Relaxed structures: AlSnO3

In AlSnO3, every Al atom was replaced by Ga or In. Each began in the structure of AlSnO3, and the atoms and the lattice relaxed within its symmetry.

AlSnO3 (P-31m), relaxed in PBEsol (VASP):
{"group": "P-31m", "cell": {"a": 4.988, "c": 6.431}, "sites": [["Al", "2c", "1/3", "2/3", 0], ["O", "6k", 0, 0.3654, 0.1624], ["Sn", "2e", 0, 0, 0.2833]]}

AlSnO3 (P-31m), relaxed in vdW-DF3-opt1 (Quantum ESPRESSO):
{"group": "P-31m", "cell": {"a": 4.994, "c": 6.424}, "sites": [["Al", "2c", "1/3", "2/3", 0], ["O", "6k", 0, 0.3645, 0.1629], ["Sn", "2e", 0, 0, 0.2844]]}

AlSnO3 (P-31m), relaxed in r2SCAN+D3(BJ) (VASP):
{"group": "P-31m", "cell": {"a": 4.959, "c": 6.432}, "sites": [["Al", "2c", "1/3", "2/3", 0], ["O", "6k", 0, 0.3647, 0.1616], ["Sn", "2e", 0, 0, 0.2847]]}

GaSnO3 (P-31m), relaxed in r2SCAN (VASP):
{"group": "P-31m", "cell": {"a": 5.122, "c": 6.503}, "sites": [["Ga", "2c", "1/3", "2/3", 0], ["O", "6k", 0, 0.3576, 0.168], ["Sn", "2e", 0, 0, 0.285]]}

GaSnO3 (P-31m), relaxed in PBEsol (VASP):
{"group": "P-31m", "cell": {"a": 5.133, "c": 6.469}, "sites": [["Ga", "2c", "1/3", "2/3", 0], ["O", "6k", 0, 0.3595, 0.1695], ["Sn", "2e", 0, 0, 0.2839]]}

GaSnO3 (P-31m), relaxed in vdW-DF3-opt1 (Quantum ESPRESSO):
{"group": "P-31m", "cell": {"a": 5.126, "c": 6.459}, "sites": [["Ga", "2c", "1/3", "2/3", 0], ["O", "6k", 0, 0.3596, 0.17], ["Sn", "2e", 0, 0, 0.285]]}

GaSnO3 (P-31m), relaxed in r2SCAN+D3(BJ) (VASP):
{"group": "P-31m", "cell": {"a": 5.112, "c": 6.473}, "sites": [["Ga", "2c", "1/3", "2/3", 0], ["O", "6k", 0, 0.3581, 0.1688], ["Sn", "2e", 0, 0, 0.2856]]}

InSnO3 (P-31m), relaxed in r2SCAN (VASP):
{"group": "P-31m", "cell": {"a": 5.49, "c": 6.592}, "sites": [["In", "2c", "1/3", "2/3", 0], ["O", "6k", 0, 0.337, 0.1781], ["Sn", "2e", 0, 0, 0.2874]]}

InSnO3 (P-31m), relaxed in PBEsol (VASP):
{"group": "P-31m", "cell": {"a": 5.498, "c": 6.55}, "sites": [["In", "2c", "1/3", "2/3", 0], ["O", "6k", 0, 0.339, 0.1797], ["Sn", "2e", 0, 0, 0.286]]}

InSnO3 (P-31m), relaxed in vdW-DF3-opt1 (Quantum ESPRESSO):
{"group": "P-31m", "cell": {"a": 5.491, "c": 6.537}, "sites": [["In", "2c", "1/3", "2/3", 0], ["O", "6k", 0, 0.3393, 0.1804], ["Sn", "2e", 0, 0, 0.287]]}

InSnO3 (P-31m), relaxed in r2SCAN+D3(BJ) (VASP):
{"group": "P-31m", "cell": {"a": 5.477, "c": 6.566}, "sites": [["In", "2c", "1/3", "2/3", 0], ["O", "6k", 0, 0.3376, 0.1791], ["Sn", "2e", 0, 0, 0.288]]}

GaSnO3 (P-31m), held on the lattice of AlSnO3, relaxed in r2SCAN (VASP):
{"group": "P-31m", "cell": {"a": 4.971, "c": 6.459}, "sites": [["Ga", "2c", "1/3", "2/3", 0], ["O", "6k", 0, 0.3625, 0.1731], ["Sn", "2e", 0, 0, 0.2911]]}

GaSnO3 (P-31m), held on the lattice of AlSnO3, relaxed in PBEsol (VASP):
{"group": "P-31m", "cell": {"a": 4.988, "c": 6.431}, "sites": [["Ga", "2c", "1/3", "2/3", 0], ["O", "6k", 0, 0.3644, 0.1746], ["Sn", "2e", 0, 0, 0.2899]]}

GaSnO3 (P-31m), held on the lattice of AlSnO3, relaxed in vdW-DF3-opt1 (Quantum ESPRESSO):
{"group": "P-31m", "cell": {"a": 4.994, "c": 6.424}, "sites": [["Ga", "2c", "1/3", "2/3", 0], ["O", "6k", 0, 0.364, 0.1745], ["Sn", "2e", 0, 0, 0.2903]]}

GaSnO3 (P-31m), held on the lattice of AlSnO3, relaxed in r2SCAN+D3(BJ) (VASP):
{"group": "P-31m", "cell": {"a": 4.959, "c": 6.432}, "sites": [["Ga", "2c", "1/3", "2/3", 0], ["O", "6k", 0, 0.3632, 0.174], ["Sn", "2e", 0, 0, 0.2916]]}
